Relaxed structures: Ge3N4

In Ge3N4, every Ge atom was replaced by Si or Sn. Each began in the structure of Ge3N4, and the atoms and the lattice relaxed within its symmetry.

Si3N4 (Fd-3m), held on the lattice of Ge3N4, relaxed in PBE (Quantum ESPRESSO):
{"group": "Fd-3m", "origin": 2, "cell": {"a": 8.313}, "sites": [["N", "32e", 0.009, 0.009, 0.741], ["Si", "8a", 0.125, 0.125, 0.125], ["Si", "16d", 0, 0, 0.5]]}
